Orthorhombic FeCu5Ga3Sn from first principles

The starting structure is that of Ni5Ga3Sn2 (Cmcm), with the Sn on one of its sites replaced by Fe, and Ni replaced by Cu.

Method
VASP relaxed the atoms and the lattice in PBE, with PBE PAW potentials (Fe_pv, Cu, Ga_d, Sn_d), a 520 eV cutoff, Gaussian smearing of 0.1 eV and 7×7×3 k-points along the computed cell's own vectors. The spins are collinear and spin–orbit coupling is left out, so no moment has an orbital part. An atom's moment is the part within a sphere round it, so the atoms' moments needn't add up to the cell's. In a test, such moments on V to Ni lay typically 0.2 to 0.4 μB from measured ordered moments. In a test, a search of spin orders like the one below ended with antiparallel spins for three in four known antiferromagnets, and with parallel ones for seven in eight ferromagnets.

Computing times, on virtual CPUs of a shared Intel Xeon server
Method | k-points | Work | Runs | Total CPU time
PBE (VASP) | 7×7×3 | 1 cell of 20 atoms, relaxed | 4 | 5.9 h
A total includes any relaxation, mostly from another method's geometry, and further runs for band edges, spin states, other properties or references, whose cells and meshes can differ.

The PBE formation energy is against the pure elements, each relaxed by the same method, and has no fitted corrections. In a test on known compounds, such values lay typically 0.05 eV per atom from measured enthalpies, and over 0.18 in one case of ten.

Results
Property | Method and value
Net spin moment of the 20-atom cell | PBE gives 5.77 μB
Formation energy | PBE gives 0.042 eV/atom
Volume | PBE gives 14.99 Å³ per atom

In PBE the state given has parallel spins, and no gap or one of under 0.1 eV. Its spins started with sizes of 3 μB on Fe. The crystal was first relaxed from a start with parallel spins, and one other pattern of signs was then tried at that geometry. The first state is the one given. The other had antiparallel spins that cancel, and lay 1 meV per atom of Fe above it. So small a difference leaves the true order open. The relaxation kept the symmetry of the atoms and their starting spins. Any distortions of under 0.02 Å were then averaged out.

As the formation energy is positive, the crystal is unstable against its elements in this method.

Structure
The crystal is orthorhombic (Cmcm). Its 20-atom cell in JSON:
{"lattice_angstrom": [[2.1592, -6.2031, 0.0], [2.1592, 6.2031, 0.0], [0.0, 0.0, 11.1932]], "species": ["Fe", "Fe", "Cu", "Cu", "Cu", "Cu", "Cu", "Cu", "Cu", "Cu", "Cu", "Cu", "Ga", "Ga", "Ga", "Ga", "Ga", "Ga", "Sn", "Sn"], "fractional": [[0.5335, 0.4665, 0.25], [0.4665, 0.5335, 0.75], [0.3455, 0.6545, 0.3674], [0.6545, 0.3455, 0.6326], [0.3455, 0.6545, 0.1326], [0.6545, 0.3455, 0.8674], [0.9751, 0.0249, 0.3665], [0.0249, 0.9751, 0.6335], [0.9751, 0.0249, 0.1335], [0.0249, 0.9751, 0.8665], [0.1486, 0.8514, 0.25], [0.8514, 0.1486, 0.75], [0.1692, 0.8308, 0.4756], [0.8308, 0.1692, 0.5244], [0.1692, 0.8308, 0.0244], [0.8308, 0.1692, 0.9756], [0.5, 0.5, 0.5], [0.5, 0.5, 0.0], [0.7686, 0.2314, 0.25], [0.2314, 0.7686, 0.75]]}

Spin moments in μB, in the same order of atoms:
PBE: 2.80 2.80 0.00 0.00 0.00 0.00 0.02 0.02 0.02 0.02 0.03 0.03 0.00 0.00 0.00 0.00 −0.03 −0.03 0.01 0.01